Relaxed structures: Ti3MoCN

A uniaxial stress strained Ti3MoCN along [010]. Positive strain is tensile. Indices refer to the conventional cell of the ordered crystal (Imm2). On the tetragonal axes of the simpler crystal in which Ti and Mo aren't told apart, [010] is of the type <100>. The atoms and the rest of the lattice relaxed, so that the only stress is the imposed one.

Ti3MoCN (Imm2), relaxed in r2SCAN (VASP):
{"group": "Imm2", "cell": {"a": 4.159, "b": 4.253, "c": 8.722}, "sites": [["C", "2b", 0, 0.5, 0.2472], ["Mo", "2b", 0, 0.5, 0.4817], ["N", "2a", 0, 0, 0.0021], ["Ti", "2a", 0, 0, 0.237], ["Ti", "2a", 0, 0, 0.7671], ["Ti", "2b", 0, 0.5, 0.015]]}

Ti3MoCN (Imm2), relaxed in PBE (SIESTA):
{"group": "Imm2", "cell": {"a": 4.18, "b": 4.263, "c": 8.737}, "sites": [["C", "2b", 0, 0.5, 0.2472], ["Mo", "2b", 0, 0.5, 0.4824], ["N", "2a", 0, 0, 0.002], ["Ti", "2a", 0, 0, 0.2373], ["Ti", "2a", 0, 0, 0.7663], ["Ti", "2b", 0, 0.5, 0.0147]]}

Ti3MoCN (Imm2), -3% uniaxial strain along [010], relaxed in r2SCAN (VASP):
{"group": "Imm2", "cell": {"a": 4.126, "b": 4.196, "c": 8.768}, "sites": [["C", "2b", 0, 0.5, 0.2525], ["Mo", "2b", 0, 0.5, 0.0175], ["N", "2a", 0, 0, 0.9987], ["Ti", "2a", 0, 0, 0.2333], ["Ti", "2a", 0, 0, 0.7636], ["Ti", "2b", 0, 0.5, 0.4844]]}

Ti3MoCN (Imm2), -3% uniaxial strain along [010], relaxed in PBEsol (Quantum ESPRESSO):
{"group": "Imm2", "cell": {"a": 4.086, "b": 4.165, "c": 8.685}, "sites": [["C", "2b", 0, 0.5, 0.2521], ["Mo", "2b", 0, 0.5, 0.0166], ["N", "2a", 0, 0, 0.9989], ["Ti", "2a", 0, 0, 0.2338], ["Ti", "2a", 0, 0, 0.7637], ["Ti", "2b", 0, 0.5, 0.4848]]}

Ti3MoCN (Imm2), -3% uniaxial strain along [010], relaxed in PBE (SIESTA):
{"group": "Imm2", "cell": {"a": 4.135, "b": 4.216, "c": 8.785}, "sites": [["C", "2b", 0, 0.5, 0.2524], ["Mo", "2b", 0, 0.5, 0.0168], ["N", "2a", 0, 0, 0.9988], ["Ti", "2a", 0, 0, 0.234], ["Ti", "2a", 0, 0, 0.7633], ["Ti", "2b", 0, 0.5, 0.4846]]}

Ti3MoCN (Imm2), -1.5% uniaxial strain along [010], relaxed in r2SCAN (VASP):
{"group": "Imm2", "cell": {"a": 4.174, "b": 4.19, "c": 8.746}, "sites": [["C", "2b", 0, 0.5, 0.2473], ["Mo", "2b", 0, 0.5, 0.4818], ["N", "2a", 0, 0, 0.0018], ["Ti", "2a", 0, 0, 0.2367], ["Ti", "2a", 0, 0, 0.7671], ["Ti", "2b", 0, 0.5, 0.0153]]}

Ti3MoCN (Imm2), -1.5% uniaxial strain along [010], relaxed in PBEsol (Quantum ESPRESSO):
{"group": "Imm2", "cell": {"a": 4.147, "b": 4.149, "c": 8.661}, "sites": [["C", "2b", 0, 0.5, 0.2477], ["Mo", "2b", 0, 0.5, 0.4829], ["N", "2a", 0, 0, 0.0016], ["Ti", "2a", 0, 0, 0.2366], ["Ti", "2a", 0, 0, 0.7664], ["Ti", "2b", 0, 0.5, 0.0148]]}

Ti3MoCN (Imm2), -1.5% uniaxial strain along [010], relaxed in PBE (SIESTA):
{"group": "Imm2", "cell": {"a": 4.195, "b": 4.199, "c": 8.763}, "sites": [["C", "2b", 0, 0.5, 0.2473], ["Mo", "2b", 0, 0.5, 0.4826], ["N", "2a", 0, 0, 0.0017], ["Ti", "2a", 0, 0, 0.237], ["Ti", "2a", 0, 0, 0.7663], ["Ti", "2b", 0, 0.5, 0.015]]}

Ti3MoCN (Imm2), +1.5% uniaxial strain along [010], relaxed in r2SCAN (VASP):
{"group": "Imm2", "cell": {"a": 4.147, "b": 4.317, "c": 8.695}, "sites": [["C", "2b", 0, 0.5, 0.247], ["Mo", "2b", 0, 0.5, 0.4818], ["N", "2a", 0, 0, 0.0023], ["Ti", "2a", 0, 0, 0.2373], ["Ti", "2a", 0, 0, 0.767], ["Ti", "2b", 0, 0.5, 0.0145]]}

Ti3MoCN (Imm2), +1.5% uniaxial strain along [010], relaxed in PBEsol (Quantum ESPRESSO):
{"group": "Imm2", "cell": {"a": 4.12, "b": 4.276, "c": 8.606}, "sites": [["C", "2b", 0, 0.5, 0.2474], ["Mo", "2b", 0, 0.5, 0.4829], ["N", "2a", 0, 0, 0.0021], ["Ti", "2a", 0, 0, 0.2373], ["Ti", "2a", 0, 0, 0.7663], ["Ti", "2b", 0, 0.5, 0.014]]}

Ti3MoCN (Imm2), +1.5% uniaxial strain along [010], relaxed in PBE (SIESTA):
{"group": "Imm2", "cell": {"a": 4.167, "b": 4.327, "c": 8.709}, "sites": [["C", "2b", 0, 0.5, 0.2471], ["Mo", "2b", 0, 0.5, 0.4826], ["N", "2a", 0, 0, 0.0023], ["Ti", "2a", 0, 0, 0.2377], ["Ti", "2a", 0, 0, 0.7662], ["Ti", "2b", 0, 0.5, 0.0142]]}

Ti3MoCN (Imm2), +3% uniaxial strain along [010], relaxed in r2SCAN (VASP):
{"group": "Imm2", "cell": {"a": 4.136, "b": 4.381, "c": 8.665}, "sites": [["C", "2b", 0, 0.5, 0.2469], ["Mo", "2b", 0, 0.5, 0.4821], ["N", "2a", 0, 0, 0.0025], ["Ti", "2a", 0, 0, 0.2378], ["Ti", "2a", 0, 0, 0.7668], ["Ti", "2b", 0, 0.5, 0.014]]}

Ti3MoCN (Imm2), +3% uniaxial strain along [010], relaxed in PBEsol (Quantum ESPRESSO):
{"group": "Imm2", "cell": {"a": 4.111, "b": 4.339, "c": 8.578}, "sites": [["C", "2b", 0, 0.5, 0.2473], ["Mo", "2b", 0, 0.5, 0.4832], ["N", "2a", 0, 0, 0.0023], ["Ti", "2a", 0, 0, 0.2377], ["Ti", "2a", 0, 0, 0.7661], ["Ti", "2b", 0, 0.5, 0.0134]]}

Ti3MoCN (Imm2), +3% uniaxial strain along [010], relaxed in PBE (SIESTA):
{"group": "Imm2", "cell": {"a": 4.157, "b": 4.391, "c": 8.679}, "sites": [["C", "2b", 0, 0.5, 0.2469], ["Mo", "2b", 0, 0.5, 0.4829], ["N", "2a", 0, 0, 0.0025], ["Ti", "2a", 0, 0, 0.2381], ["Ti", "2a", 0, 0, 0.7659], ["Ti", "2b", 0, 0.5, 0.0136]]}

Ti3MoCN (Imm2), +3% uniaxial strain along [010], other dimensions held, relaxed in r2SCAN (VASP):
{"group": "Imm2", "cell": {"a": 4.159, "b": 4.381, "c": 8.722}, "sites": [["C", "2b", 0, 0.5, 0.247], ["Mo", "2b", 0, 0.5, 0.4811], ["N", "2a", 0, 0, 0.0024], ["Ti", "2a", 0, 0, 0.2368], ["Ti", "2a", 0, 0, 0.7678], ["Ti", "2b", 0, 0.5, 0.0149]]}

Ti3MoCN (Imm2), +3% uniaxial strain along [010], other dimensions held, relaxed in PBEsol (Quantum ESPRESSO):
{"group": "Imm2", "cell": {"a": 4.132, "b": 4.339, "c": 8.633}, "sites": [["C", "2b", 0, 0.5, 0.2474], ["Mo", "2b", 0, 0.5, 0.4823], ["N", "2a", 0, 0, 0.0022], ["Ti", "2a", 0, 0, 0.2368], ["Ti", "2a", 0, 0, 0.767], ["Ti", "2b", 0, 0.5, 0.0143]]}

Ti3MoCN (Imm2), +3% uniaxial strain along [010], other dimensions held, relaxed in PBE (SIESTA):
{"group": "Imm2", "cell": {"a": 4.18, "b": 4.391, "c": 8.739}, "sites": [["C", "2b", 0, 0.5, 0.2471], ["Mo", "2b", 0, 0.5, 0.4819], ["N", "2a", 0, 0, 0.0024], ["Ti", "2a", 0, 0, 0.2371], ["Ti", "2a", 0, 0, 0.767], ["Ti", "2b", 0, 0.5, 0.0146]]}
